Trigonal La4ZnAg2In from first principles

This crystal was modelled from La4AuAg2In (R-3m) by replacing Au by Zn.

Method
Structure relaxed by r2SCAN in the program VASP. Also run on that structure: the hybrid HSE06 (VASP). Relaxed separately: PBEsol (Quantum ESPRESSO) and the machine-learned potential PET-MAD-S 1.6.

Computing times, on virtual CPUs of a shared Intel Xeon server
Method | k-points | One run
r2SCAN (VASP) | 8×8×8 | not given
PBEsol (Quantum ESPRESSO) | 8×8×8 | 7.9 min on 16 CPUs
HSE06 (VASP) | 6×6×6 | not given
PET-MAD-S 1.6 | n/a | under 1 s on 1 CPU
One run is the wall time to compute the 8-atom cell from scratch, at fixed geometry with those k-points, plus any analysis of its bands, orbitals and charges, which differs between methods. HSE06 (VASP) takes its exact exchange from every second k-point along each axis.

HSE06 tends to make a metal's bands too wide and its moments too large, so a GGA is often nearer to measurement. The density of states is a broadened average over interpolated bands, and can be 20% or more from the value at the Fermi level itself.

Structure
The crystal is trigonal (R-3m). Its primitive cell in fractional coordinates:
a, b, c = 5.441, 5.441, 9.391 Å; α, β, γ = 90°, 106.84°, 120°
Ag 0.4908 0.2454 0.7362
Ag 0.5092 0.7546 0.2638
In 0 0.5 0.5
La 0.2395 0.1198 0.3593
La 0.7605 0.8802 0.6407
La 0.7381 0.369 0.1071
La 0.2619 0.631 0.8929
Zn 0 0 0

Stability
At 0 K, PET-MAD-S 1.6 finds no imaginary vibration in a supercell of 32 atoms.

Properties
Property | r2SCAN | HSE06 | PBEsol | PET-MAD-S 1.6
Formation energy (eV/atom) | −0.377 | n/a | −0.303 | −0.376
Volume per atom (Å³) | 28.36 | n/a | 26.92 | 27.90
Bulk modulus (GPa) | n/a | n/a | n/a | 50
Density of states at E_F (states/eV per atom) | 1.02 | 0.65 | 1.11 | n/a

It has no band gap in r2SCAN, and the states at the Fermi level are mainly La d. It has none in HSE06 either. r2SCAN in the program GPAW has no result, as it didn't converge within the allowed steps.